Relaxed structures: MgZnAl

The amount of Cd in MgZnAl was varied, by putting it in place of one Mg atom in cells of 27 and 18 atoms. In each cell the atoms and the lattice relaxed.

MgZnAl (P-62m), relaxed in PBEsol (GPAW):
{"group": "P-62m", "cell": {"a": 6.79, "c": 3.944}, "sites": [["Al", "3g", 0, 0.2469, 0.5], ["Mg", "3f", 0, 0.5907, 0], ["Zn", "1a", 0, 0, 0], ["Zn", "2d", "1/3", "2/3", 0.5]]}

Cd substituting for Mg in MgZnAl (P-62m), 11.1% Cd, relaxed in r2SCAN (VASP):
27
Lattice="6.7772 -0.0157 3.9626 -3.3995 5.888 3.9579 -3.375 -5.8771 3.9626" pbc="T T T"
Al -0.826 -1.462 2.001
Al 1.679 -0.015 2.001
Al -0.83 1.437 1.974
Mg -2.765 0.041 3.941
Mg 1.347 2.415 3.941
Mg -1.957 -3.488 3.978
Mg 1.407 -2.437 3.961
Zn 0.013 -0.022 3.956
Mg 3.999 -0.049 3.978
Mg -2.004 3.47 3.961
Zn -3.389 5.869 3.977
Zn -3.398 -1.955 5.913
Al -0.847 -1.442 5.917
Al 1.672 0.013 5.917
Al -0.831 1.44 5.914
Zn -3.38 1.961 5.934
Zn 3.393 1.965 5.913
Zn -0.008 3.907 5.934
Zn 0.018 -3.929 5.969
Zn 3.394 -1.98 5.969
Cd 1.365 -2.364 7.915
Mg -2.788 -0.002 7.923
Zn -0.022 0.037 7.913
Mg 1.396 2.413 7.923
Al -0.841 -1.438 9.915
Al 1.665 0.009 9.915
Al -0.827 1.432 9.943

Cd substituting for Mg in MgZnAl (P-62m), 11.1% Cd, relaxed in PBEsol (GPAW):
27
Lattice="6.7949 -0.0212 3.9401 -3.4104 5.907 3.9309 -3.3791 -5.8952 3.9401" pbc="T T T"
Al -0.839 1.454 1.95
Al -0.833 -1.475 1.989
Al 1.694 -0.016 1.989
Mg 1.406 -2.436 3.94
Mg -2.766 0.041 3.916
Zn 0.01 -0.018 3.932
Mg 1.348 2.416 3.916
Mg -2.013 3.486 3.936
Zn -3.398 5.885 3.947
Mg -1.969 -3.506 3.955
Mg 4.021 -0.048 3.955
Zn 0.026 -3.94 5.935
Zn -3.41 -1.963 5.875
Zn 3.399 -1.993 5.935
Al -0.851 -1.46 5.884
Al 1.69 0.007 5.884
Al -0.837 1.45 5.884
Zn -3.39 1.968 5.902
Zn 3.405 1.971 5.875
Zn -0.009 3.92 5.902
Al 2.577 -4.464 5.956
Cd 1.365 -2.364 7.866
Mg -2.782 -0.004 7.875
Zn -0.015 0.025 7.867
Mg 1.395 2.407 7.875
Al -0.84 -1.459 9.849
Al 1.684 -0.002 9.849

Cd substituting for Mg in MgZnAl (P-62m), 16.7% Cd, relaxed in r2SCAN (VASP):
{"group": "Amm2", "cell": {"a": 7.955, "b": 11.669, "c": 6.816}, "sites": [["Al", "4c", 0.2515, 0, 0.7566], ["Al", "8f", 0.2503, 0.1238, 0.1223], ["Cd", "2a", 0, 0, 0.4028], ["Mg", "2b", 0.5, 0, 0.4126], ["Mg", "4d", 0, 0.2056, 0.796], ["Mg", "4e", 0.5, 0.2053, 0.7939], ["Zn", "2a", 0, 0, 0.9948], ["Zn", "2b", 0.5, 0, 0.0046], ["Zn", "8f", 0.2502, 0.1652, 0.5007]]}

Cd substituting for Mg in MgZnAl (P-62m), 16.7% Cd, relaxed in PBEsol (GPAW):
{"group": "Amm2", "cell": {"a": 7.922, "b": 11.681, "c": 6.826}, "sites": [["Al", "4c", 0.2503, 0, 0.7549], ["Al", "8f", 0.25, 0.1244, 0.1236], ["Cd", "2a", 0, 0, 0.4013], ["Mg", "2b", 0.5, 0, 0.4121], ["Mg", "4d", 0, 0.2049, 0.7962], ["Mg", "4e", 0.5, 0.2048, 0.794], ["Zn", "2a", 0, 0, 0.9963], ["Zn", "2b", 0.5, 0, 0.0045], ["Zn", "8f", 0.2488, 0.1649, 0.5004]]}
